Relaxed structures from a DFT study of Al on In's site in InN (P63mc); neutral

They can include metastable forms, forms that only their symmetry keeps from distorting, and reference structures, such as a clean host or a free molecule. Many lattices were held, and may come from another functional.

A supercell with the defect (1 Al, 35 In and 36 N atoms), relaxed in r2SCAN:
72
Lattice="10.6553 0 0 5.3277 9.2278 0 0 0 11.4581" pbc="T T T"
Al 10.659 2.054 0
N 10.652 2.047 1.937
N 3.548 2.048 2.155
N 7.101 2.048 2.155
N 5.324 5.123 2.167
N 8.876 5.123 2.155
N 12.428 5.122 2.155
N 7.099 8.2 2.155
N 10.652 8.199 2.168
N 14.205 8.199 2.155
In 1.743 1.039 2.795
In 8.905 1.039 2.795
In 10.651 4.065 2.795
In 5.324 1.026 2.852
In 3.546 4.097 2.855
In 7.102 4.097 2.855
In 5.324 7.176 2.855
In 8.873 7.172 2.852
In 12.43 7.172 2.852
N 1.769 1.034 4.979
N 5.331 1.032 5.032
N 8.894 1.034 4.979
N 3.551 4.101 5.033
N 7.112 4.101 5.033
N 10.659 4.092 4.979
N 5.331 7.186 5.033
N 8.879 7.178 5.032
N 12.439 7.178 5.032
In 3.541 2.046 5.718
In 7.121 2.046 5.718
In 10.659 2.054 5.708
In 5.331 5.13 5.712
In 8.897 5.122 5.718
In 12.421 5.122 5.718
In 7.108 8.222 5.718
In 10.659 8.206 5.717
In 14.211 8.222 5.718
N 3.531 2.035 7.904
N 7.118 2.035 7.904
N 10.652 2.047 7.866
N 5.324 5.123 7.886
N 8.896 5.114 7.904
N 12.409 5.114 7.904
N 7.102 8.221 7.904
N 10.652 8.199 7.893
N 14.202 8.221 7.904
In 1.742 1.04 8.636
In 5.324 1.023 8.584
In 8.906 1.04 8.636
In 3.546 4.097 8.576
In 7.101 4.097 8.576
In 10.652 4.063 8.636
In 5.324 7.176 8.576
In 8.875 7.174 8.584
In 12.428 7.174 8.584
N 3.556 4.104 10.748
N 7.107 4.104 10.748
N 5.331 7.179 10.748
N 5.331 1.038 10.764
N 1.602 1.131 10.834
N 9.061 1.131 10.834
N 10.659 3.899 10.834
N 8.875 7.175 10.764
N 12.443 7.175 10.764
In 3.514 2.057 11.442
In 7.15 2.057 11.442
In 5.332 5.13 11.448
In 8.902 5.092 11.442
In 12.416 5.092 11.442
In 7.084 8.241 11.442
In 14.234 8.241 11.442
In 10.659 8.206 11.453

A supercell with the defect (1 Al, 95 In and 96 N atoms), relaxed in r2SCAN:
192
Lattice="14.2071 0 0 7.1036 12.3037 0 0 0 17.1871" pbc="T T T"
Al 14.207 2.051 -0.002
N 14.206 2.05 1.935
N 7.103 2.048 2.158
N 3.545 2.05 2.155
N 10.661 2.05 2.155
N 5.328 5.127 2.161
N 8.877 5.127 2.161
N 12.433 5.12 2.155
N 15.98 5.12 2.155
N 7.103 8.2 2.161
N 10.656 8.203 2.158
N 14.206 8.203 2.162
N 17.757 8.203 2.158
N 8.876 11.283 2.154
N 12.431 11.277 2.162
N 15.981 11.277 2.162
N 19.537 11.283 2.155
In 1.742 1.044 2.797
In 5.321 1.026 2.845
In 8.884 1.026 2.845
In 12.464 1.044 2.798
In 3.552 4.101 2.845
In 10.654 4.101 2.845
In 14.206 4.062 2.798
In 12.432 7.171 2.845
In 15.981 7.171 2.845
In 7.103 10.252 2.845
In 10.65 10.257 2.845
In 17.762 10.257 2.845
In 7.103 4.099 2.853
In 5.326 7.177 2.853
In 8.88 7.177 2.853
In 14.206 10.252 2.855
N 1.763 1.034 4.981
N 5.327 1.026 5.021
N 8.882 1.026 5.021
N 12.445 1.034 4.982
N 3.553 4.102 5.018
N 7.104 4.102 5.028
N 10.656 4.102 5.018
N 14.208 4.087 4.982
N 5.328 7.178 5.028
N 8.881 7.178 5.028
N 12.433 7.177 5.02
N 15.983 7.177 5.021
N 7.105 10.253 5.018
N 10.655 10.255 5.02
N 14.208 10.254 5.029
N 17.761 10.255 5.02
In 3.544 2.049 5.697
In 7.104 2.05 5.716
In 10.665 2.049 5.698
In 14.208 2.052 5.716
In 5.326 5.126 5.718
In 8.882 5.126 5.718
In 12.439 5.121 5.698
In 15.977 5.121 5.698
In 7.104 8.206 5.718
In 10.658 8.204 5.716
In 14.208 8.201 5.716
In 17.758 8.204 5.716
In 8.878 11.288 5.697
In 12.43 11.28 5.716
In 15.986 11.28 5.716
In 19.538 11.288 5.698
N 3.548 2.049 7.876
N 7.103 2.048 7.891
N 10.657 2.049 7.876
N 14.206 2.05 7.886
N 5.324 5.124 7.894
N 8.881 5.124 7.894
N 12.432 5.124 7.876
N 15.98 5.123 7.876
N 7.103 8.205 7.894
N 10.656 8.203 7.891
N 14.206 8.2 7.892
N 17.756 8.203 7.891
N 8.878 11.28 7.876
N 12.429 11.278 7.892
N 15.984 11.278 7.892
N 19.535 11.28 7.876
In 1.777 1.023 8.578
In 5.322 1.027 8.582
In 8.883 1.027 8.582
In 12.428 1.023 8.578
In 3.545 4.097 8.581
In 7.103 4.099 8.582
In 10.661 4.097 8.581
In 14.206 4.103 8.578
In 5.326 7.177 8.582
In 8.88 7.177 8.582
In 12.43 7.171 8.582
In 15.982 7.171 8.582
In 7.103 10.259 8.581
In 10.65 10.255 8.582
In 14.206 10.252 8.581
In 17.762 10.255 8.582
N 1.778 1.025 10.748
N 12.431 1.025 10.749
N 14.208 4.103 10.748
N 5.324 1.029 10.76
N 8.885 1.03 10.76
N 3.546 4.098 10.761
N 7.105 4.101 10.757
N 10.663 4.098 10.761
N 5.328 7.179 10.757
N 8.881 7.179 10.757
N 12.432 7.172 10.76
N 15.984 7.172 10.76
N 7.105 10.262 10.761
N 10.651 10.256 10.76
N 14.208 10.254 10.757
N 17.765 10.256 10.76
In 7.104 2.05 11.45
In 14.208 2.051 11.435
In 5.326 5.126 11.443
In 8.883 5.126 11.444
In 7.104 8.206 11.444
In 10.658 8.204 11.45
In 14.208 8.202 11.448
In 17.758 8.204 11.45
In 12.431 11.28 11.448
In 15.985 11.28 11.448
In 3.544 2.048 11.462
In 10.665 2.048 11.463
In 12.44 5.122 11.463
In 15.976 5.122 11.462
In 8.879 11.288 11.463
In 19.537 11.288 11.463
N 3.531 2.041 13.643
N 7.103 2.046 13.627
N 10.674 2.041 13.643
N 14.206 2.049 13.593
N 5.325 5.125 13.618
N 8.88 5.125 13.618
N 12.448 5.113 13.643
N 15.965 5.113 13.643
N 7.103 8.203 13.618
N 10.658 8.203 13.627
N 14.206 8.201 13.623
N 17.755 8.203 13.627
N 8.876 11.299 13.643
N 12.43 11.278 13.623
N 15.983 11.278 13.623
N 19.536 11.299 13.643
In 5.32 1.025 14.317
In 8.885 1.025 14.317
In 3.551 4.1 14.314
In 7.103 4.101 14.311
In 10.655 4.1 14.314
In 5.327 7.176 14.311
In 8.879 7.176 14.311
In 12.433 7.17 14.317
In 15.979 7.17 14.317
In 7.103 10.252 14.314
In 10.651 10.258 14.317
In 14.206 10.252 14.311
In 17.761 10.258 14.317
In 1.741 1.044 14.363
In 12.464 1.044 14.363
In 14.207 4.061 14.364
N 5.297 1.035 16.493
N 8.911 1.035 16.493
N 3.551 4.101 16.483
N 7.105 4.102 16.484
N 10.659 4.101 16.483
N 12.44 7.147 16.493
N 15.976 7.147 16.493
N 5.328 7.178 16.484
N 8.881 7.178 16.484
N 7.105 10.256 16.483
N 10.633 10.276 16.493
N 14.208 10.254 16.487
N 17.783 10.276 16.493
N 1.591 1.135 16.559
N 12.617 1.133 16.559
N 14.209 3.886 16.56
In 7.104 2.05 17.173
In 3.494 2.054 17.171
In 10.714 2.054 17.171
In 5.325 5.126 17.176
In 8.884 5.125 17.175
In 12.46 5.076 17.171
In 15.957 5.075 17.171
In 7.105 8.208 17.175
In 10.658 8.204 17.173
In 14.208 8.198 17.178
In 17.758 8.204 17.172
In 8.85 11.329 17.171
In 12.427 11.282 17.178
In 15.989 11.282 17.178
In 19.567 11.329 17.171

A supercell with the defect (1 Al, 35 In and 36 N atoms), relaxed in HSE06 with r2SCAN's correction to the forces for the k-mesh:
72
Lattice="10.6243 0 0 5.3121 9.2009 0 0 0 11.4247" pbc="T T T"
Al 10.628 2.048 0
N 10.621 2.042 1.941
N 3.538 2.043 2.15
N 7.08 2.043 2.15
N 8.849 5.108 2.15
N 12.392 5.108 2.15
N 7.078 8.175 2.15
N 14.164 8.175 2.15
N 5.309 5.108 2.16
N 10.621 8.176 2.161
In 1.741 1.035 2.787
In 5.309 1.022 2.843
In 8.877 1.035 2.787
In 3.536 4.085 2.847
In 7.081 4.085 2.847
In 10.621 4.056 2.786
In 5.308 7.155 2.847
In 8.847 7.152 2.843
In 12.394 7.152 2.843
N 1.764 1.031 4.966
N 5.316 1.029 5.017
N 8.867 1.031 4.966
N 3.541 4.089 5.019
N 7.091 4.089 5.019
N 10.628 4.08 4.966
N 5.316 7.164 5.019
N 8.854 7.157 5.018
N 12.402 7.157 5.017
In 3.532 2.04 5.7
In 7.1 2.04 5.7
In 10.628 2.048 5.689
In 5.316 5.115 5.697
In 8.871 5.107 5.7
In 12.385 5.107 5.7
In 7.087 8.197 5.7
In 10.628 8.182 5.701
In 14.169 8.198 5.7
N 10.621 2.042 7.842
N 3.521 2.03 7.881
N 7.096 2.03 7.881
N 5.309 5.109 7.864
N 8.869 5.1 7.881
N 12.373 5.1 7.881
N 7.081 8.196 7.881
N 10.621 8.176 7.871
N 14.161 8.196 7.881
In 1.737 1.037 8.607
In 5.308 1.02 8.559
In 8.88 1.037 8.607
In 3.536 4.085 8.552
In 7.081 4.085 8.552
In 10.62 4.052 8.607
In 5.309 7.155 8.552
In 8.85 7.153 8.559
In 12.392 7.153 8.559
N 5.316 1.034 10.733
N 3.546 4.092 10.718
N 7.086 4.092 10.718
N 5.316 7.158 10.718
N 8.849 7.154 10.733
N 12.407 7.155 10.733
N 1.605 1.123 10.799
N 9.027 1.123 10.799
N 10.628 3.896 10.799
In 3.505 2.052 11.409
In 7.127 2.052 11.409
In 5.316 5.115 11.414
In 8.874 5.078 11.409
In 12.382 5.078 11.409
In 7.063 8.215 11.409
In 10.628 8.182 11.419
In 14.193 8.215 11.409

A supercell with the defect (1 Al, 35 In and 36 N atoms), relaxed in PBEsol with r2SCAN's correction to the forces for the k-mesh:
72
Lattice="10.6145 0 0 5.3072 9.1924 0 0 0 11.4318" pbc="T T T"
Al 10.618 2.047 0
N 10.61 2.039 1.938
N 3.534 2.04 2.149
N 7.073 2.04 2.149
N 8.842 5.103 2.149
N 12.38 5.103 2.149
N 7.072 8.168 2.149
N 14.15 8.168 2.149
N 5.304 5.103 2.16
N 10.611 8.168 2.161
In 1.736 1.035 2.791
In 5.303 1.021 2.847
In 8.87 1.034 2.792
In 10.61 4.049 2.792
In 3.532 4.081 2.85
In 7.075 4.081 2.85
In 5.303 7.149 2.85
In 8.839 7.145 2.847
In 12.382 7.145 2.847
N 1.762 1.03 4.968
N 5.311 1.029 5.019
N 8.86 1.03 4.968
N 3.537 4.086 5.02
N 7.085 4.086 5.02
N 10.618 4.076 4.968
N 5.311 7.158 5.02
N 8.846 7.15 5.019
N 12.391 7.15 5.019
In 3.528 2.038 5.706
In 7.094 2.038 5.706
In 10.618 2.046 5.698
In 5.311 5.11 5.7
In 8.863 5.102 5.706
In 12.373 5.103 5.706
In 7.08 8.191 5.706
In 10.618 8.175 5.706
In 14.156 8.191 5.706
N 10.611 2.039 7.849
N 3.518 2.027 7.884
N 7.09 2.028 7.884
N 5.304 5.103 7.866
N 8.861 5.095 7.884
N 12.361 5.095 7.884
N 7.075 8.188 7.884
N 10.611 8.168 7.874
N 14.147 8.188 7.884
In 1.737 1.034 8.616
In 5.303 1.019 8.566
In 8.87 1.034 8.616
In 10.611 4.049 8.617
In 3.533 4.081 8.558
In 7.074 4.082 8.558
In 5.304 7.148 8.558
In 8.841 7.146 8.565
In 12.38 7.146 8.566
N 5.311 1.034 10.738
N 3.543 4.089 10.722
N 7.08 4.089 10.722
N 8.841 7.148 10.738
N 12.396 7.148 10.738
N 5.312 7.152 10.722
N 1.602 1.123 10.805
N 9.02 1.123 10.806
N 10.619 3.891 10.806
In 3.501 2.049 11.416
In 7.121 2.049 11.416
In 5.311 5.111 11.423
In 8.868 5.075 11.416
In 12.369 5.074 11.416
In 7.059 8.209 11.416
In 10.619 8.175 11.427
In 14.179 8.209 11.416
